Relaxed structures: HgSiN2

In HgSiN2, every Si atom was replaced by Ge or Sn. Each began in the structure of HgSiN2, and the atoms and the lattice relaxed within its symmetry.

HgGeN2 (P-6m2), held on the lattice of HgSiN2, relaxed in PBE+D3(BJ) (VASP):
{"group": "P-6m2", "cell": {"a": 3.43, "c": 5.732}, "sites": [["Ge", "1b", 0, 0, 0.5], ["Hg", "1a", 0, 0, 0], ["N", "1d", "1/3", "2/3", 0.5], ["N", "1e", "2/3", "1/3", 0]]}
